Relaxed structures: SnGe

The crystal structure of SnGe was changed from P3m1 to zinc blende, NiAs type or wurtzite. The composition was held, and the atoms and the lattice relaxed within each structure's symmetry.

SnGe (P3m1), relaxed in PBE (GPAW):
{"group": "P3m1", "cell": {"a": 4.387, "c": 14.409}, "sites": [["Ge", "1a", 0, 0, 0.0952], ["Ge", "1a", 0, 0, 0.5981], ["Ge", "1b", "1/3", "2/3", 0.145], ["Ge", "1c", "2/3", "1/3", 0.8474], ["Sn", "1a", 0, 0, 0.4135], ["Sn", "1a", 0, 0, 0.9084], ["Sn", "1b", "1/3", "2/3", 0.3327], ["Sn", "1c", "2/3", "1/3", 0.6597]]}

SnGe (P3m1), relaxed in WC (SIESTA):
{"group": "P3m1", "cell": {"a": 4.353, "c": 14.308}, "sites": [["Ge", "1a", 0, 0, 0.0954], ["Ge", "1a", 0, 0, 0.5983], ["Ge", "1b", "1/3", "2/3", 0.1445], ["Ge", "1c", "2/3", "1/3", 0.8474], ["Sn", "1a", 0, 0, 0.4136], ["Sn", "1a", 0, 0, 0.9086], ["Sn", "1b", "1/3", "2/3", 0.3322], ["Sn", "1c", "2/3", "1/3", 0.6599]]}

SnGe (F-43m), relaxed in WC (SIESTA):
{"group": "F-43m", "cell": {"a": 6.16}, "sites": [["Ge", "4d", 0.25, 0.25, 0.75], ["Sn", "4a", 0, 0, 0]]}

SnGe (P63/mmc), relaxed in PBE (GPAW):
{"group": "P6_3/mmc", "cell": {"a": 4.105, "c": 6.858}, "sites": [["Ge", "2c", "1/3", "2/3", 0.25], ["Sn", "2a", 0, 0, 0]]}

SnGe (P63/mmc), relaxed in PBEsol (Quantum ESPRESSO):
{"group": "P6_3/mmc", "cell": {"a": 4.02, "c": 6.804}, "sites": [["Ge", "2c", "1/3", "2/3", 0.25], ["Sn", "2a", 0, 0, 0]]}

SnGe (P63/mmc), relaxed in WC (SIESTA):
{"group": "P6_3/mmc", "cell": {"a": 4.066, "c": 6.854}, "sites": [["Ge", "2c", "1/3", "2/3", 0.25], ["Sn", "2a", 0, 0, 0]]}

SnGe (P63mc), relaxed in WC (SIESTA):
{"group": "P6_3mc", "cell": {"a": 4.35, "c": 7.122}, "sites": [["Ge", "2b", "1/3", "2/3", 0.3758], ["Sn", "2b", "1/3", "2/3", 0.0002]]}
